Orthorhombic TiAl5Mo3Ni3 from first principles

This crystal was built from Ti2MoCu (P4/mmm) by replacing Cu by Ni, then replacing 83.3% of the Ti by Al in an ordered pattern.

Structure relaxed by r2SCAN in a DFT program. Relaxed separately: the hybrid HISS, PBEsol and the machine-learned potential MACE-MPA-0.

Computing times, on virtual CPUs of a shared AMD EPYC server
Method | k-points | One run
r2SCAN | 7×5×7 | 96 s on 1 CPU
PBEsol | 7×5×7 | 63 s on 1 CPU
r2SCAN (second run) | 7×5×7 | 54 s on 1 CPU
HISS | 7×5×7 | 3.3 min on 6 CPUs
MACE-MPA-0 | n/a | under 1 s on 1 CPU
One run is the wall time to compute the 12-atom cell from scratch, at fixed geometry with those k-points, plus any analysis of its bands, orbitals and charges, which differs between methods.

The cell's proportions changed by 28% as it relaxed. The properties listed below are for a state with no moment on Ni. HISS tends to make a metal's bands too wide and its moments too large, so a GGA is often nearer to measurement. HISS is a doubly range-separated hybrid on PBE, with exact exchange only at middle range. The density of states is a broadened average over interpolated bands, and can be 20% or more from the value at the Fermi level itself.

The crystal is orthorhombic, Cmm2 (No. 35), with a = 3.979 Å, b = 11.848 Å, c = 6.943 Å. Its sites are Al 4e (0, 0.1666, 0.287), 2b (0, 1/2, 0.279), 4e (0, 0.1667, 0.711); Ti 2b (0, 1/2, 0.730); Ni 4e (0, 0.3353, 0.495), 2a (0, 0, 0.492); Mo 4e (0, 0.3274, 0.003), 2a (0, 0, 0.005).

Property | Method and value
Formation energy (eV/atom) | r2SCAN gives −0.375, PBEsol gives −0.357, MACE-MPA-0 gives −0.360
Volume per atom (Å³) | r2SCAN gives 13.64, HISS gives 13.44, PBEsol gives 13.50, MACE-MPA-0 gives 13.79
Density of states within 0.4 eV of E_F (states/eV per atom) | r2SCAN gives 0.60, HISS gives 0.38, PBEsol gives 0.67

It has no band gap in r2SCAN. It has none in HISS either. The force field EAM has no result, as it relaxes the crystal to another structure.

At 0 K, r2SCAN finds no imaginary vibration at the zone centre, though MACE-MPA-0 finds it unstable, with imaginary vibration at the zone centre (down to 33i cm⁻¹).